Relaxed structures: TiGaSb

In TiGaSb, a fraction x of the Ti atoms was replaced by Hf. Every composition used one cell of 12 atoms with 4 of these sites, and the atoms and the lattice relaxed.

TiGaSb (P4/nmm), relaxed in PBEsol (our DFT code):
{"group": "P4/nmm", "origin": 2, "cell": {"a": 3.733, "c": 8.039}, "sites": [["Ga", "2a", 0.25, 0.75, 0], ["Sb", "2c", 0.25, 0.25, 0.3665], ["Ti", "2c", 0.25, 0.25, 0.7376]]}

TiGaSb (P4/nmm), relaxed in OFR2 (VASP):
{"group": "P4/nmm", "origin": 2, "cell": {"a": 3.736, "c": 8.094}, "sites": [["Ga", "2a", 0.25, 0.75, 0], ["Sb", "2c", 0.25, 0.25, 0.3653], ["Ti", "2c", 0.25, 0.25, 0.7378]]}

TiGaSb (P4/nmm), relaxed in r2SCAN+SOC (our DFT code):
{"group": "P4/nmm", "origin": 2, "cell": {"a": 3.775, "c": 8.113}, "sites": [["Ga", "2a", 0.25, 0.75, 0], ["Sb", "2c", 0.25, 0.25, 0.6394], ["Ti", "2c", 0.25, 0.25, 0.2636]]}

TiGaSb (P4/nmm), relaxed in HSE06 (our DFT code):
{"group": "P4/nmm", "origin": 2, "cell": {"a": 3.759, "c": 8.102}, "sites": [["Ga", "2a", 0.25, 0.75, 0], ["Sb", "2c", 0.25, 0.25, 0.3607], ["Ti", "2c", 0.25, 0.25, 0.7348]]}

HfTi3Ga4Sb4 (I4mm), relaxed in PBEsol (our DFT code):
{"group": "I4mm", "cell": {"a": 5.312, "c": 16.325}, "sites": [["Ga", "8c", 0.2479, 0.2479, 0.2476], ["Hf", "2a", 0, 0, 0.8797], ["Sb", "2a", 0, 0, 0.0712], ["Sb", "2a", 0, 0, 0.5668], ["Sb", "4b", 0, 0.5, 0.4383], ["Ti", "2a", 0, 0, 0.3796], ["Ti", "4b", 0, 0.5, 0.1179]]}

HfTi3Ga4Sb4 (I4mm), relaxed in OFR2 (VASP):
{"group": "I4mm", "cell": {"a": 5.31, "c": 16.458}, "sites": [["Ga", "8c", 0.2479, 0.2479, 0.2477], ["Hf", "2a", 0, 0, 0.879], ["Sb", "2a", 0, 0, 0.0712], ["Sb", "2a", 0, 0, 0.5674], ["Sb", "4b", 0, 0.5, 0.4386], ["Ti", "2a", 0, 0, 0.3788], ["Ti", "4b", 0, 0.5, 0.1179]]}

HfTi3Ga4Sb4 (I4mm), relaxed in r2SCAN+SOC (our DFT code):
{"group": "I4mm", "cell": {"a": 5.377, "c": 16.452}, "sites": [["Ga", "8c", 0.248, 0.248, 0.2476], ["Hf", "2a", 0, 0, 0.8801], ["Sb", "2a", 0, 0, 0.0744], ["Sb", "2a", 0, 0, 0.5715], ["Sb", "4b", 0, 0.5, 0.4354], ["Ti", "2a", 0, 0, 0.3795], ["Ti", "4b", 0, 0.5, 0.1166]]}

HfTiGa2Sb2 (Imma), relaxed in PBEsol (our DFT code):
{"group": "Imma", "cell": {"a": 5.355, "b": 5.37, "c": 16.463}, "sites": [["Ga", "8g", 0.25, 0.0045, 0.25], ["Hf", "4e", 0, 0.25, 0.8808], ["Sb", "4e", 0, 0.25, 0.0672], ["Sb", "4e", 0, 0.25, 0.5625], ["Ti", "4e", 0, 0.25, 0.3809]]}

HfTiGa2Sb2 (Imma), relaxed in OFR2 (VASP):
{"group": "Imma", "cell": {"a": 5.351, "b": 5.365, "c": 16.595}, "sites": [["Ga", "8g", 0.25, 0.0046, 0.25], ["Hf", "4e", 0, 0.25, 0.6195], ["Sb", "4e", 0, 0.25, 0.4333], ["Sb", "4e", 0, 0.25, 0.9373], ["Ti", "4e", 0, 0.25, 0.1195]]}

HfTiGa2Sb2 (Imma), relaxed in r2SCAN+SOC (our DFT code):
{"group": "Imma", "cell": {"a": 5.425, "b": 5.437, "c": 16.561}, "sites": [["Ga", "8g", 0.25, 0.0045, 0.25], ["Hf", "4e", 0, 0.25, 0.8819], ["Sb", "4e", 0, 0.25, 0.0701], ["Sb", "4e", 0, 0.25, 0.5667], ["Ti", "4e", 0, 0.25, 0.3816]]}

HfTiGa2Sb2 (Imma), relaxed in HSE06 (our DFT code):
{"group": "Imma", "cell": {"a": 5.415, "b": 5.435, "c": 16.54}, "sites": [["Ga", "8g", 0.25, 0.0039, 0.25], ["Hf", "4e", 0, 0.25, 0.8835], ["Sb", "4e", 0, 0.25, 0.0717], ["Sb", "4e", 0, 0.25, 0.5651], ["Ti", "4e", 0, 0.25, 0.3822]]}

Hf3TiGa4Sb4 (I4mm), relaxed in PBEsol (our DFT code):
{"group": "I4mm", "cell": {"a": 5.386, "c": 16.692}, "sites": [["Ga", "8c", 0.2475, 0.2475, 0.2479], ["Hf", "2a", 0, 0, 0.6188], ["Hf", "4b", 0, 0.5, 0.3797], ["Sb", "2a", 0, 0, 0.4375], ["Sb", "2a", 0, 0, 0.9411], ["Sb", "4b", 0, 0.5, 0.0668], ["Ti", "2a", 0, 0, 0.1182]]}

Hf3TiGa4Sb4 (I4mm), relaxed in OFR2 (VASP):
{"group": "I4mm", "cell": {"a": 5.378, "c": 16.829}, "sites": [["Ga", "8c", 0.2473, 0.2473, 0.248], ["Hf", "2a", 0, 0, 0.6191], ["Hf", "4b", 0, 0.5, 0.379], ["Sb", "2a", 0, 0, 0.4384], ["Sb", "2a", 0, 0, 0.9411], ["Sb", "4b", 0, 0.5, 0.0665], ["Ti", "2a", 0, 0, 0.1182]]}

Hf3TiGa4Sb4 (I4mm), relaxed in r2SCAN+SOC (our DFT code):
{"group": "I4mm", "cell": {"a": 5.459, "c": 16.764}, "sites": [["Ga", "8c", 0.2475, 0.2475, 0.2479], ["Hf", "2a", 0, 0, 0.6173], ["Hf", "4b", 0, 0.5, 0.3804], ["Sb", "2a", 0, 0, 0.4343], ["Sb", "2a", 0, 0, 0.9371], ["Sb", "4b", 0, 0.5, 0.0709], ["Ti", "2a", 0, 0, 0.117]]}

HfGaSb (P4/nmm), relaxed in r2SCAN (our DFT code):
{"group": "P4/nmm", "origin": 2, "cell": {"a": 3.847, "c": 8.593}, "sites": [["Ga", "2a", 0.25, 0.75, 0], ["Hf", "2c", 0.25, 0.25, 0.7399], ["Sb", "2c", 0.25, 0.25, 0.3749]]}

HfGaSb (P4/nmm), relaxed in PBEsol (our DFT code):
{"group": "P4/nmm", "origin": 2, "cell": {"a": 3.831, "c": 8.434}, "sites": [["Ga", "2a", 0.25, 0.75, 0], ["Hf", "2c", 0.25, 0.25, 0.7392], ["Sb", "2c", 0.25, 0.25, 0.374]]}

HfGaSb (P4/nmm), relaxed in OFR2 (VASP):
{"group": "P4/nmm", "origin": 2, "cell": {"a": 3.825, "c": 8.488}, "sites": [["Ga", "2a", 0.25, 0.75, 0], ["Hf", "2c", 0.25, 0.25, 0.7399], ["Sb", "2c", 0.25, 0.25, 0.3747]]}

HfGaSb (P4/nmm), relaxed in r2SCAN+SOC (our DFT code):
{"group": "P4/nmm", "origin": 2, "cell": {"a": 3.88, "c": 8.475}, "sites": [["Ga", "2a", 0.25, 0.75, 0], ["Hf", "2c", 0.25, 0.25, 0.7371], ["Sb", "2c", 0.25, 0.25, 0.3671]]}

HfGaSb (P4/nmm), relaxed in HSE06 (our DFT code):
{"group": "P4/nmm", "origin": 2, "cell": {"a": 3.835, "c": 8.655}, "sites": [["Ga", "2a", 0.25, 0.75, 0], ["Hf", "2c", 0.25, 0.25, 0.7389], ["Sb", "2c", 0.25, 0.25, 0.3777]]}
